Relaxed structures: Cs4NiO4

In Cs4NiO4, a fraction x of the Cs atoms was replaced by K. Every composition used one cell of 9 atoms with 4 of these sites, and the atoms and the lattice relaxed.

Cs4NiO4 (C2/m), spin-polarized, relaxed in HSE06 (VASP):
{"group": "C2/m", "cell": {"a": 10.44, "b": 6.613, "c": 6.761, "beta": 111.46}, "sites": [["Cs", "4i", 0.1129, 0.5, 0.8481], ["Cs", "4i", 0.1909, 0, 0.5789], ["Ni", "2a", 0, 0, 0], ["O", "8j", 0.106, 0.1924, 0.1713]]}

Cs3KNiO4 (Cm), spin-polarized, relaxed in PBEsol (VASP):
{"group": "Cm", "cell": {"a": 10.074, "b": 6.425, "c": 6.533, "beta": 113.0}, "sites": [["Cs", "2a", 0.1156, 0.5, 0.8451], ["Cs", "2a", 0.1764, 0, 0.5852], ["Cs", "2a", 0.3914, 0, 0.1691], ["K", "2a", 0.2903, 0.5, 0.4312], ["Ni", "2a", 0.0052, 0, 0.995], ["O", "4b", 0.1179, 0.2001, 0.1754], ["O", "4b", 0.3927, 0.3027, 0.8117]]}

Cs3KNiO4 (Cm), spin-polarized, relaxed in r2SCAN (VASP):
{"group": "Cm", "cell": {"a": 10.206, "b": 6.525, "c": 6.601, "beta": 113.24}, "sites": [["Cs", "2a", 0.1153, 0.5, 0.8447], ["Cs", "2a", 0.1748, 0, 0.5857], ["Cs", "2a", 0.3928, 0, 0.173], ["K", "2a", 0.2873, 0.5, 0.4307], ["Ni", "2a", 0.0053, 0, 0.9938], ["O", "4b", 0.1176, 0.1971, 0.1744], ["O", "4b", 0.3947, 0.3049, 0.8117]]}

Cs2K2NiO4 (Cm), spin-polarized, relaxed in PBEsol (VASP):
{"group": "Cm", "cell": {"a": 9.584, "b": 6.368, "c": 6.412, "beta": 109.89}, "sites": [["Cs", "2a", 0.1189, 0.5, 0.844], ["Cs", "2a", 0.1754, 0, 0.5892], ["K", "2a", 0.2921, 0.5, 0.4237], ["K", "2a", 0.3825, 0, 0.1332], ["Ni", "2a", 0.0066, 0, 0.0043], ["O", "4b", 0.1163, 0.2037, 0.1842], ["O", "4b", 0.396, 0.3027, 0.8186]]}

Cs2K2NiO4 (Cm), spin-polarized, relaxed in r2SCAN (VASP):
{"group": "Cm", "cell": {"a": 9.714, "b": 6.461, "c": 6.464, "beta": 110.28}, "sites": [["Cs", "2a", 0.1166, 0.5, 0.8388], ["Cs", "2a", 0.1738, 0, 0.5908], ["K", "2a", 0.2898, 0.5, 0.4244], ["K", "2a", 0.385, 0, 0.1325], ["Ni", "2a", 0.0066, 0, 0.0041], ["O", "4b", 0.118, 0.2008, 0.1826], ["O", "4b", 0.3961, 0.3046, 0.8221]]}

CsK3NiO4 (Cm), spin-polarized, relaxed in PBEsol (VASP):
{"group": "Cm", "cell": {"a": 8.996, "b": 6.231, "c": 6.305, "beta": 105.49}, "sites": [["Cs", "2a", 0.3224, 0.5, 0.4038], ["K", "2a", 0.1239, 0.5, 0.8684], ["K", "2a", 0.2056, 0, 0.5868], ["K", "2a", 0.3699, 0, 0.126], ["Ni", "2a", 0.4973, 0.5, 0.998], ["O", "4b", 0.0987, 0.201, 0.1891], ["O", "4b", 0.3918, 0.2926, 0.8193]]}

CsK3NiO4 (Cm), spin-polarized, relaxed in r2SCAN (VASP):
{"group": "Cm", "cell": {"a": 9.032, "b": 6.293, "c": 6.326, "beta": 105.0}, "sites": [["Cs", "2a", 0.3235, 0.5, 0.4026], ["K", "2a", 0.1226, 0.5, 0.8692], ["K", "2a", 0.2077, 0, 0.5856], ["K", "2a", 0.3708, 0, 0.1255], ["Ni", "2a", 0.4984, 0.5, 0.9984], ["O", "4b", 0.0977, 0.2, 0.1875], ["O", "4b", 0.3908, 0.2948, 0.8219]]}

K4NiO4 (C2/m), spin-polarized, relaxed in HSE06 (VASP):
{"group": "C2/m", "cell": {"a": 8.933, "b": 6.247, "c": 6.045, "beta": 105.62}, "sites": [["K", "4i", 0.1223, 0.5, 0.8601], ["K", "4i", 0.1919, 0, 0.5903], ["Ni", "2a", 0, 0, 0], ["O", "8j", 0.1034, 0.2024, 0.192]]}
